Relaxed structures: In3Al2AsSb4

Films of In3Al2AsSb4 with (100) faces were cut to different thicknesses. Each has the bulk's composition, and bare surfaces. Indices refer to the conventional cell of the ordered crystal (I-4m2). The in-plane lattice was held at the bulk's, and all atoms relaxed.

In3Al2AsSb4 (I-4m2), relaxed in PBEsol:
{"group": "I-4m2", "cell": {"a": 4.453, "c": 31.13}, "sites": [["Al", "4e", 0, 0, 0.2095], ["As", "2c", 0, 0.5, 0.25], ["In", "2a", 0, 0, 0], ["In", "4e", 0, 0, 0.392], ["Sb", "4f", 0, 0.5, 0.054], ["Sb", "4f", 0, 0.5, 0.6623]]}

In3Al2AsSb4 (I-4m2), relaxed in r2SCAN+D3(BJ)-ATM:
{"group": "I-4m2", "cell": {"a": 4.444, "c": 31.271}, "sites": [["Al", "4e", 0, 0, 0.2094], ["As", "2c", 0, 0.5, 0.25], ["In", "2a", 0, 0, 0], ["In", "4e", 0, 0, 0.3919], ["Sb", "4f", 0, 0.5, 0.0541], ["Sb", "4f", 0, 0.5, 0.6624]]}

The (100) surface of In3Al2AsSb4 (I-4m2), 4.5 Å film, relaxed in HSE06:
20
Lattice="4.4584 0 0 0 31.3695 0 0 0 15.2264" pbc="T T F"
Sb 0 1.862 6.035
Sb 0 14.281 6.142
Sb 0 26.624 6.139
Sb 0 20.891 6.241
As 0 8.125 6.473
In 2.229 3.068 7.208
Al 2.229 21.925 7.303
In 2.229 27.811 7.326
Al 2.229 8.965 7.377
In 2.229 15.455 7.352
Al 0 24.65 7.849
Al 0 6.24 7.923
In 0 12.126 7.901
In 0 31.139 7.874
In 0 18.752 8.018
As 2.229 23.81 8.754
Sb 2.229 5.206 8.985
Sb 2.229 10.939 9.088
Sb 2.229 29.966 9.085
Sb 2.229 17.547 9.192

The (100) surface of In3Al2AsSb4 (I-4m2), 4.5 Å film, relaxed in PBEsol:
20
Lattice="4.4528 0 0 0 31.1301 0 0 0 15.2264" pbc="T T F"
As 0 8.065 6.043
Sb 0 2.047 6.213
Sb 0 26.075 6.163
Sb 0 21.117 6.268
Sb 0 14.049 6.358
Al 2.226 8.705 7.153
In 2.226 27.343 7.259
In 2.226 3.246 7.375
In 2.226 15.296 7.463
Al 2.226 21.926 7.533
Al 0 6.361 7.693
In 0 30.861 7.764
In 0 18.811 7.851
In 0 11.778 7.968
Al 0 24.27 8.073
Sb 2.226 29.614 8.869
Sb 2.226 5.552 8.958
Sb 2.226 17.612 9.013
Sb 2.226 10.51 9.064
As 2.226 23.63 9.183

The (100) surface of In3Al2AsSb4 (I-4m2), 4.5 Å film, relaxed in r2SCAN:
20
Lattice="4.4622 0 0 0 31.4129 0 0 0 15.2264" pbc="T T F"
Sb 0 1.693 5.953
Sb 0 14.359 5.982
Sb 0 26.832 6.175
Sb 0 20.8 6.383
As 0 8.2 6.599
In 2.231 2.939 7.089
In 2.231 15.468 7.264
Al 2.231 9.066 7.444
Al 2.231 21.894 7.366
In 2.231 27.959 7.423
In 0 12.253 7.803
Al 0 24.773 7.782
Al 0 6.188 7.86
In 0 31.174 7.962
In 0 18.646 8.137
As 2.231 23.906 8.628
Sb 2.231 5.093 8.843
Sb 2.231 11.125 9.051
Sb 2.231 30.065 9.245
Sb 2.231 17.4 9.273

The (100) surface of In3Al2AsSb4 (I-4m2), 6.7 Å film, relaxed in HSE06:
30
Lattice="4.4584 0 0 0 31.3695 0 0 0 17.4527" pbc="T T F"
Sb 0 1.569 6.134
Sb 0 14.004 6.134
Sb 0 20.767 6.193
Sb 0 26.207 6.264
As 0 7.837 6.494
In 2.229 3.068 6.866
In 2.229 15.503 6.871
In 2.229 27.732 6.93
Al 2.229 8.944 7.021
Al 2.229 21.985 7.014
In 0 0.32 8.726
Sb 2.229 5.198 8.726
Al 0 6.749 8.726
Sb 2.229 10.989 8.726
In 0 12.758 8.726
Sb 2.229 17.633 8.726
In 0 19.401 8.726
As 2.229 23.745 8.726
Al 0 25.076 8.726
Sb 2.229 29.916 8.726
Al 2.229 8.944 10.431
Al 2.229 21.985 10.438
In 2.229 27.732 10.523
In 2.229 3.068 10.587
In 2.229 15.503 10.582
As 0 7.837 10.959
Sb 0 26.207 11.189
Sb 0 1.569 11.319
Sb 0 14.004 11.318
Sb 0 20.767 11.26

The (100) surface of In3Al2AsSb4 (I-4m2), 6.7 Å film, relaxed in PBEsol:
30
Lattice="4.4528 0 0 0 31.1301 0 0 0 17.4527" pbc="T T F"
Sb 0 1.544 6.135
Sb 0 13.894 6.135
Sb 0 20.601 6.181
Sb 0 25.988 6.255
As 0 7.763 6.479
In 2.226 3.032 6.893
In 2.226 15.382 6.897
Al 2.226 8.858 7.042
Al 2.226 21.813 7.024
In 2.226 27.498 6.954
In 0 0.337 8.726
Sb 2.226 5.178 8.726
Al 0 6.73 8.726
Sb 2.226 10.923 8.726
In 0 12.692 8.726
Sb 2.226 17.526 8.726
In 0 19.295 8.726
As 2.226 23.58 8.726
Al 0 24.902 8.726
Sb 2.226 29.695 8.726
Al 2.226 8.858 10.411
Al 2.226 21.813 10.428
In 2.226 27.498 10.499
In 2.226 3.032 10.56
In 2.226 15.382 10.556
As 0 7.763 10.974
Sb 0 25.988 11.198
Sb 0 1.544 11.317
Sb 0 13.894 11.318
Sb 0 20.601 11.272

The (100) surface of In3Al2AsSb4 (I-4m2), 6.7 Å film, relaxed in r2SCAN:
30
Lattice="4.4622 0 0 0 31.4129 0 0 0 17.4527" pbc="T T F"
Sb 0 1.567 6.129
Sb 0 14.024 6.13
Sb 0 20.802 6.185
Sb 0 26.233 6.262
As 0 7.855 6.497
In 2.231 3.066 6.867
In 2.231 15.524 6.872
In 2.231 27.759 6.933
Al 2.231 8.961 7.013
Al 2.231 22.021 7.006
In 0 0.323 8.726
Sb 2.231 5.205 8.726
Al 0 6.762 8.726
Sb 2.231 11.006 8.726
In 0 12.784 8.726
Sb 2.231 17.663 8.726
In 0 19.44 8.726
As 2.231 23.77 8.726
Al 0 25.1 8.726
Sb 2.231 29.955 8.726
Al 2.231 8.961 10.44
Al 2.231 22.021 10.447
In 2.231 27.759 10.519
In 2.231 3.066 10.586
In 2.231 15.524 10.581
As 0 7.855 10.956
Sb 0 26.233 11.191
Sb 0 1.567 11.323
Sb 0 14.024 11.323
Sb 0 20.802 11.267

The (100) surface of In3Al2AsSb4 (I-4m2), 8.9 Å film, relaxed in HSE06:
40
Lattice="4.4584 0 0 0 31.3695 0 0 0 19.6791" pbc="T T F"
Sb 0 14.17 5.922
Sb 0 1.434 5.989
As 0 7.807 6.234
Sb 0 20.986 6.411
Sb 0 26.047 6.547
In 2.229 2.887 6.826
Al 2.229 8.86 6.854
In 2.229 15.524 6.917
In 2.229 27.535 7.308
Al 2.229 22.048 7.449
In 0 12.638 8.31
Al 0 6.597 8.369
In 0 0.145 8.519
Sb 2.229 5.089 8.545
Sb 2.229 10.915 8.509
In 0 19.272 8.676
Sb 2.229 17.548 8.849
Sb 2.229 29.822 8.911
Al 0 24.985 8.997
As 2.229 23.699 9.244
As 0 8.014 10.435
Al 2.229 9.3 10.682
Sb 0 1.863 10.83
Sb 0 14.137 10.768
In 2.229 3.588 11.003
Sb 0 20.774 11.134
In 2.229 15.829 11.16
Sb 0 26.6 11.17
Al 2.229 22.282 11.31
In 2.229 28.323 11.369
Al 0 6.363 12.23
In 0 11.851 12.371
Al 0 24.545 12.825
In 0 31.209 12.762
In 0 18.572 12.853
Sb 2.229 10.363 13.132
Sb 2.229 5.301 13.268
As 2.229 23.492 13.445
Sb 2.229 17.119 13.69
Sb 2.229 29.855 13.757

The (100) surface of In3Al2AsSb4 (I-4m2), 8.9 Å film, relaxed in PBEsol:
40
Lattice="4.4528 0 0 0 31.1301 0 0 0 19.6791" pbc="T T F"
Sb 0 14.08 5.915
Sb 0 1.399 5.99
As 0 7.732 6.191
Sb 0 20.849 6.414
Sb 0 25.82 6.57
Al 2.226 8.766 6.849
In 2.226 2.835 6.852
In 2.226 15.405 6.946
In 2.226 27.294 7.364
Al 2.226 21.887 7.486
Al 0 6.553 8.336
In 0 12.556 8.294
In 0 0.15 8.527
Sb 2.226 5.056 8.536
Sb 2.226 10.842 8.483
In 0 19.153 8.68
Sb 2.226 17.435 8.862
Sb 2.226 29.598 8.934
Al 0 24.797 9.032
As 2.226 23.531 9.288
As 0 7.966 10.391
Al 2.226 9.232 10.648
Sb 0 14.033 10.745
Sb 0 1.87 10.817
In 2.226 3.587 10.999
Sb 0 20.622 11.143
In 2.226 15.715 11.152
Sb 0 26.407 11.196
Al 2.226 22.118 11.343
In 2.226 28.121 11.385
Al 0 6.322 12.194
In 0 11.729 12.315
In 0 30.97 12.734
In 0 18.4 12.827
Al 0 24.331 12.83
Sb 2.226 10.255 13.109
Sb 2.226 5.284 13.265
As 2.226 23.297 13.489
Sb 2.226 16.964 13.689
Sb 2.226 29.645 13.764

The (100) surface of In3Al2AsSb4 (I-4m2), 8.9 Å film, relaxed in r2SCAN:
40
Lattice="4.4622 0 0 0 31.4129 0 0 0 19.6791" pbc="T T F"
Sb 0 14.191 5.916
Sb 0 1.423 5.983
As 0 7.821 6.227
Sb 0 21.024 6.413
Sb 0 26.076 6.563
In 2.231 2.879 6.819
Al 2.231 8.876 6.825
In 2.231 15.544 6.916
In 2.231 27.569 7.317
Al 2.231 22.088 7.447
In 0 12.658 8.308
Al 0 6.607 8.358
In 0 0.152 8.525
Sb 2.231 5.095 8.525
Sb 2.231 10.927 8.487
In 0 19.31 8.683
Sb 2.231 17.58 8.842
Sb 2.231 29.866 8.911
Al 0 25.012 9.017
As 2.231 23.725 9.251
As 0 8.019 10.428
Al 2.231 9.306 10.662
Sb 0 1.873 10.837
Sb 0 14.159 10.768
In 2.231 3.604 10.996
In 2.231 15.858 11.154
Sb 0 20.802 11.154
Sb 0 26.633 11.192
Al 2.231 22.313 11.321
In 2.231 28.365 11.371
Al 0 6.381 12.232
In 0 11.863 12.362
In 0 31.25 12.764
In 0 18.585 12.86
Al 0 24.582 12.854
Sb 2.231 10.369 13.116
Sb 2.231 5.318 13.266
As 2.231 23.527 13.452
Sb 2.231 17.129 13.697
Sb 2.231 29.897 13.763

The (100) surface of In3Al2AsSb4 (I-4m2), 8.9 Å film, relaxed in r2SCAN+D3(BJ)-ATM:
40
Lattice="4.4445 0 0 0 31.2705 0 0 0 19.6791" pbc="T T F"
Sb 0 14.112 5.925
Sb 0 1.423 5.98
As 0 7.786 6.24
Sb 0 20.924 6.398
Sb 0 25.952 6.545
In 2.222 2.875 6.83
Al 2.222 8.837 6.844
In 2.222 15.466 6.929
In 2.222 27.444 7.31
Al 2.222 21.985 7.437
In 0 12.601 8.323
Al 0 6.582 8.372
In 0 0.158 8.518
Sb 2.222 5.076 8.546
Sb 2.222 10.875 8.515
In 0 19.225 8.671
Sb 2.222 17.499 8.848
Sb 2.222 29.733 8.906
Al 0 24.897 8.996
As 2.222 23.618 9.239
As 0 7.983 10.44
Al 2.222 9.262 10.683
Sb 0 1.864 10.831
Sb 0 14.098 10.773
In 2.222 3.59 11.008
Sb 0 20.711 11.133
In 2.222 15.793 11.161
Sb 0 26.51 11.165
Al 2.222 22.217 11.307
In 2.222 28.236 11.356
Al 0 6.35 12.242
In 0 11.809 12.369
In 0 18.51 12.849
Al 0 24.473 12.835
In 0 31.101 12.751
Sb 2.222 10.317 13.134
Sb 2.222 5.289 13.281
As 2.222 23.421 13.439
Sb 2.222 17.059 13.699
Sb 2.222 29.747 13.754
